Relaxed structures: In4AlP5

In In4AlP5, every P atom was replaced by N, As or Sb. Each began in the structure of In4AlP5, and the atoms and the lattice relaxed within its symmetry.

In4AlAs5 (R3m), held on the lattice of In4AlP5, relaxed in PBE (VASP):
{"group": "R3m", "cell": {"a": 4.147, "c": 50.844}, "sites": [["Al", "3a", 0, 0, 0.3995], ["As", "3a", 0, 0, 0.0536], ["As", "3a", 0, 0, 0.2498], ["As", "3a", 0, 0, 0.4466], ["As", "3a", 0, 0, 0.6514], ["As", "3a", 0, 0, 0.8482], ["In", "3a", 0, 0, 0.0027], ["In", "3a", 0, 0, 0.1993], ["In", "3a", 0, 0, 0.6009], ["In", "3a", 0, 0, 0.7978]]}
